Orthorhombic GeTi3C3Sn from first principles

This crystal was derived from GeSi3C3Sn (Amm2; itself made from SiC by substitution) by replacing Si by Ta, then replacing Ta by Ti.

Method
The geometry is from PBEsol (our DFT code, 420 eV cutoff) under symmetry constraints. Values from the hybrid HSE06 (our DFT code) and the machine-learned potential PET-MAD-S 1.6 follow a separate relaxation.

Computing times, on virtual CPUs of a shared AMD EPYC server
Method | k-points | One run
PBEsol (our DFT code) | 11×7×7 | 65 s on 1 CPU
OFR2 (VASP) | 11×7×7 | not given
r2SCAN (our DFT code) | 11×7×7 | 58 s on 1 CPU
HISS (our DFT code) | 9×6×6 | 75 s on 6 CPUs
HSE06 (our DFT code) | 9×6×6 | 64 s on 6 CPUs
PET-MAD-S 1.6 | n/a | under 1 s on 1 CPU
PBEsol+DMFT (w2dynamics) | 10×6×6 | not given
One run is the wall time to compute the 8-atom cell from scratch, at fixed geometry with those k-points, plus any analysis of its bands, orbitals and charges, which differs between methods. DMFT's k-points and times are for primitive cells, which can have fewer atoms, and one run covers its bands and all the iterations of its loop.

A machine-learned potential finds that this structure, once disturbed, distorts and gains at least 275 meV per atom. The formation energy's elemental references include diamond-cubic C. HSE06 tends to make a metal's bands too wide and its moments too large, so a GGA is often nearer to measurement. The density of states is a broadened average over interpolated bands, and can be 20% or more from the value at the Fermi level itself.

Structure
The crystal is orthorhombic (Amm2). Its primitive cell in fractional coordinates:
a, b, c = 3.381, 6.31, 6.31 Å; α, β, γ = 70.19°, 90°, 90°
C 0.5 0.9894 0.5019
C 0.5 0.5019 0.9894
C 0 0.5063 0.5063
Ti 0 0.431 0.8483
Ti 0 0.8483 0.431
Ti 0.5 0.836 0.836
Ge 0 0.0156 0.0156
Sn 0.5 0.3715 0.3715

Properties
Formation energy (eV/atom): PBEsol gives 0.287, HSE06 gives 0.233, PET-MAD-S 1.6 gives 0.157
Volume per atom (Å³): PBEsol gives 15.84, HSE06 gives 16.00, PET-MAD-S 1.6 gives 16.17
Density of states at E_F (states/eV per atom): PBEsol gives 0.42, HSE06 gives 0.30
Highest phonon at Γ (cm⁻¹): PBEsol gives 608, HSE06 gives 627, PET-MAD-S 1.6 gives 607

It has no band gap in PBEsol, and the states at the Fermi level are mainly Ti d. It has none in HISS or HSE06 either. Dynamical mean-field theory (PBEsol+DMFT in w2dynamics; U = 3.7 eV and J = 0.57 eV on Ti d) describes the paramagnet at 600 K. Such results depend on U and J. The paramagnet is a Fermi liquid. It has a mass enhancement of 1.1 and no large unscreened d moment.

Stability
At 0 K, PBEsol finds it unstable against strain, though HSE06 finds no imaginary vibration at the zone centre. In PBEsol it is unstable against its elements.